Relaxed structures: Hf3S4Se2

Shear strain was applied to Hf3S4Se2 between [0001] and [1-100]. The strain is the decrease of the right angle between them, in hundredths of a radian. Only the atoms relaxed in the strained cells.

Hf3S4Se2 (P-3m1), relaxed in PBE+D3(BJ) (GPAW):
{"group": "P-3m1", "cell": {"a": 3.642, "c": 17.563}, "sites": [["Hf", "1a", 0, 0, 0], ["Hf", "2c", 0, 0, 0.3372], ["S", "2d", "1/3", "2/3", 0.2551], ["S", "2d", "1/3", "2/3", 0.5808], ["Se", "2d", "1/3", "2/3", 0.9079]]}

Hf3S4Se2 (P-3m1), +0.75% shear strain between [0001] and [1-100], relaxed in PBE+D3(BJ) (GPAW):
{"group": "C2/m", "cell": {"a": 6.309, "b": 3.642, "c": 17.565, "beta": 90.43}, "sites": [["Hf", "2a", 0, 0, 0], ["Hf", "4i", 0.0003, 0, 0.3372], ["S", "4i", 0.1648, 0.5, 0.5808], ["S", "4i", 0.1653, 0.5, 0.2551], ["Se", "4i", 0.1649, 0.5, 0.9079]]}

Hf3S4Se2 (P-3m1), +1.5% shear strain between [0001] and [1-100], relaxed in PBE+D3(BJ) (GPAW):
{"group": "C2/m", "cell": {"a": 6.309, "b": 3.642, "c": 17.565, "beta": 90.86}, "sites": [["Hf", "2a", 0, 0, 0], ["Hf", "4i", 0.0005, 0, 0.3372], ["S", "4i", 0.163, 0.5, 0.5808], ["S", "4i", 0.1639, 0.5, 0.255], ["Se", "4i", 0.1631, 0.5, 0.9079]]}

Hf3S4Se2 (P-3m1), +2.25% shear strain between [0001] and [1-100], relaxed in PBE+D3(BJ) (GPAW):
{"group": "C2/m", "cell": {"a": 6.309, "b": 3.642, "c": 17.566, "beta": 91.29}, "sites": [["Hf", "2a", 0, 0, 0], ["Hf", "4i", 0.0007, 0, 0.3372], ["S", "4i", 0.1612, 0.5, 0.5808], ["S", "4i", 0.1625, 0.5, 0.2551], ["Se", "4i", 0.1613, 0.5, 0.9079]]}
